Relaxed structures: BaTiO3

One point defect at a time was put into strained BaTiO3: Ti vacancy; Ba vacancy; Ti interstitial. The perfect cell has 30 atoms. Its lattice was held, and the atoms relaxed.

A neutral Ti vacancy in BaTiO3 (Cmm2), under +2.4% of biaxial strain in the (110) plane, 30-atom cell, spin-polarized, relaxed in PBE:
29
Lattice="-4.3038 -5.771 0 -4.3038 5.771 0 0 -2.8855 -8.3612" pbc="T T T"
Ba -2.478 -5.743 -8.324
O -4.537 0.975 -7.016
O -4.57 -4.28 -6.904
O -4.606 -1.414 -6.938
O -4.553 -7.111 -6.685
Ba -6.97 -2.917 -5.737
Ba -2.443 -2.821 -5.661
Ti -4.776 -5.679 -5.553
O -2.275 0.06 -5.497
O -6.652 0.013 -5.444
Ti -4.844 -0.027 -5.438
O -4.539 1.459 -4.305
O -4.453 -1.443 -4.181
O -0.268 -1.443 -4.181
O -4.539 -4.345 -4.056
O -6.652 -2.898 -2.917
Ti -4.844 -2.858 -2.923
O -2.275 -2.945 -2.864
Ti -4.776 2.793 -2.808
Ba -2.443 -0.064 -2.7
Ba -6.97 0.032 -2.624
O -4.553 4.225 -1.676
O -4.57 1.394 -1.457
O -4.606 -1.472 -1.424
O -4.537 -3.861 -1.345
O -6.468 0 0
Ti -4.613 0 0
O -2.723 0 0
Ba -2.478 2.858 -0.037

A neutral Ba vacancy in BaTiO3 (Cmm2), under +2.4% of biaxial strain in the (110) plane, 30-atom cell, spin-polarized, relaxed in PBE:
{"group": "C2", "cell": {"a": 11.542, "b": 8.608, "c": 8.845, "beta": 109.04}, "sites": [["Ba", "2b", 0, 0.1185, 0.5], ["Ba", "4c", 0.1647, 0.6211, 0.1715], ["Ba", "4c", 0.1689, 0.1208, 0.1661], ["O", "2a", 0, 0.3917, 0], ["O", "2a", 0, 0.8837, 0], ["O", "4c", 0.0824, 0.1581, 0.8322], ["O", "4c", 0.0846, 0.8887, 0.329], ["O", "4c", 0.0847, 0.3832, 0.3307], ["O", "4c", 0.086, 0.6462, 0.8383], ["O", "4c", 0.1692, 0.8894, 0.6696], ["O", "4c", 0.1704, 0.3826, 0.67], ["O", "4c", 0.2428, 0.1525, 0.499], ["O", "4c", 0.2469, 0.8878, 0.9974], ["Ti", "4c", 0.08, 0.3661, 0.8236], ["Ti", "4c", 0.0827, 0.851, 0.8252], ["Ti", "4c", 0.2493, 0.857, 0.499]]}

A neutral Ti interstitial in BaTiO3 (Cmm2), under +2.4% of biaxial strain in the (110) plane, 30-atom cell, spin-polarized, relaxed in PBE:
31
Lattice="-4.3038 -5.771 0 -4.3038 5.771 0 0 -2.8855 -8.3612" pbc="T T T"
Ba -2.578 -5.759 -8.341
Ba -2.568 -0.011 -8.332
O -4.615 -7.174 -7.008
O -4.482 -4.322 -6.974
O -4.614 1.392 -6.994
O -4.502 -1.48 -6.944
Ti -4.784 -5.755 -5.582
Ba -7.364 -2.886 -5.574
Ti -4.674 -2.886 -5.574
Ba -1.982 -2.886 -5.574
O -6.611 -0.048 -5.57
Ti -4.784 -0.016 -5.566
O -2.307 0.048 -5.578
O -4.502 -4.291 -4.205
O -4.482 -1.449 -4.174
O -0.31 -1.392 -4.154
O -4.615 1.403 -4.14
O -6.651 -2.891 -2.787
Ba -6.872 0.011 -2.817
Ba -2.578 -0.012 -2.807
Ti -4.828 -2.872 -2.73
O -2.289 -2.876 -2.738
Ti -4.783 2.878 -2.669
O -4.581 -4.344 -1.43
O -4.621 -1.443 -1.394
O -4.581 1.459 -1.357
O -4.539 4.328 -1.394
Ti -4.828 -0.014 -0.057
Ti -0.479 0.008 -0.118
O -6.651 0.006 0
O -2.289 -0.009 -0.049
